Monoclinic YLuF2Cl4 from first principles

YLuF2Cl4 was built from TbFCl2 (C2/c) by replacing Tb by Lu, then replacing 50% of the Lu by Y in an ordered pattern.

How was it computed?
r2SCAN: meta-GGA DFT (our DFT code), gave the structure
HSE06: hybrid DFT (VASP), at the r2SCAN geometry
PBEsol: plane-wave DFT (our DFT code), relaxed for itself

Computing times, on virtual CPUs of a shared AMD EPYC server
Method | k-points | One run
r2SCAN (our DFT code) | 6×6×4 | 71 s on 1 CPU
PBEsol (our DFT code) | 6×6×4 | 40 s on 1 CPU
r2SCAN (our DFT code, second run) | 6×6×4 | 49 s on 1 CPU
r2SCAN-L (VASP) | 6×6×4 | not given
DD-r2SCANH (VASP) | 3×3×2 | not given
HSE06 (VASP) | 3×3×2 | not given
HSE06+BSE (VASP) | 5×5×4 | not given
One run is the wall time to compute the 8-atom cell from scratch, at fixed geometry with those k-points, plus any analysis of its bands, orbitals and charges, which differs between methods. One run of DD-r2SCANH (VASP) leaves out the run for its permittivity. The time of a method with +BSE in its name includes its semilocal bands and screening, but not the run whose gap it borrows.

What does the calculation predict?
Property | r2SCAN | HSE06 | PBEsol
Band gap (eV) | 5.32 | 6.27 | 4.73
Formation energy (eV/atom) | −3.197 | n/a | −2.908
Volume per atom (Å³) | 20.02 | n/a | 19.55
Mean static permittivity | 10.5 | n/a | 10.8
Bulk modulus (GPa) | n/a | n/a | 65
Harmonic-mean electron mass (m_e) | n/a | n/a | 1.101

In r2SCAN the valence edge is mainly Cl p; the conduction edge is mainly Y d. The hybrid DD-r2SCANH in the program VASP disagrees on the band gap, giving 7.85 eV.

What is known of its stability?
At 0 K, r2SCAN finds no imaginary vibration at the zone centre.

Where are the atoms?
data_YLuF2Cl4
_symmetry_space_group_name_H-M 'C2'
_symmetry_Int_Tables_number 5
_cell_length_a 8.806
_cell_length_b 5.738
_cell_length_c 6.73
_cell_angle_alpha 90
_cell_angle_beta 109.58
_cell_angle_gamma 90
loop_
_atom_site_label
_atom_site_fract_x
_atom_site_fract_y
_atom_site_fract_z
F1 0.4997 0.4972 0.2543
Cl1 0.1891 0.4758 0.3575
Cl2 0.3119 0.0293 0.1467
Y1 0 0.2295 0
Lu1 0 0.7659 0.5

Y has 6 Cl at 2.79 to 2.83 and 2 F at 2.17 Å; Lu has 6 Cl at 2.74 to 2.85 and 2 F at 2.12 Å.